Relaxed structures: W2Mo

A uniaxial stress strained W2Mo along [010]. Positive strain is tensile. Indices refer to the conventional cell of the ordered crystal (Fmmm). On the cubic axes of the simpler crystal in which Mo and W aren't told apart, [010] is of the type <110>. The atoms and the rest of the lattice relaxed, so that the only stress is the imposed one.

W2Mo (Fmmm), -0.75% uniaxial strain along [010], relaxed in r2SCAN (VASP):
{"group": "Fmmm", "cell": {"a": 3.171, "b": 4.442, "c": 13.486}, "sites": [["Mo", "4a", 0, 0, 0], ["W", "8i", 0, 0, 0.3335]]}

W2Mo (Fmmm), -0.75% uniaxial strain along [010], relaxed in PBEsol (VASP):
{"group": "Fmmm", "cell": {"a": 3.153, "b": 4.417, "c": 13.407}, "sites": [["Mo", "4a", 0, 0, 0], ["W", "8i", 0, 0, 0.3337]]}

W2Mo (Fmmm), +0.75% uniaxial strain along [010], relaxed in r2SCAN (VASP):
{"group": "Fmmm", "cell": {"a": 3.161, "b": 4.509, "c": 13.416}, "sites": [["Mo", "4a", 0, 0, 0], ["W", "8i", 0, 0, 0.3335]]}

W2Mo (Fmmm), +0.75% uniaxial strain along [010], relaxed in PBEsol (VASP):
{"group": "Fmmm", "cell": {"a": 3.143, "b": 4.484, "c": 13.332}, "sites": [["Mo", "4a", 0, 0, 0], ["W", "8i", 0, 0, 0.3337]]}

W2Mo (Fmmm), +1.5% uniaxial strain along [010], relaxed in r2SCAN (VASP):
{"group": "Fmmm", "cell": {"a": 3.157, "b": 4.543, "c": 13.381}, "sites": [["Mo", "4a", 0, 0, 0], ["W", "8i", 0, 0, 0.3335]]}

W2Mo (Fmmm), +1.5% uniaxial strain along [010], relaxed in PBEsol (VASP):
{"group": "Fmmm", "cell": {"a": 3.139, "b": 4.517, "c": 13.295}, "sites": [["Mo", "4a", 0, 0, 0], ["W", "8i", 0, 0, 0.3337]]}

W2Mo (Fmmm), +1.5% uniaxial strain along [010], other dimensions held, relaxed in r2SCAN (VASP):
{"group": "Fmmm", "cell": {"a": 3.166, "b": 4.543, "c": 13.45}, "sites": [["Mo", "4a", 0, 0, 0], ["W", "8i", 0, 0, 0.3335]]}

W2Mo (Fmmm), +1.5% uniaxial strain along [010], other dimensions held, relaxed in PBEsol (VASP):
{"group": "Fmmm", "cell": {"a": 3.148, "b": 4.517, "c": 13.37}, "sites": [["Mo", "4a", 0, 0, 0], ["W", "8i", 0, 0, 0.3336]]}
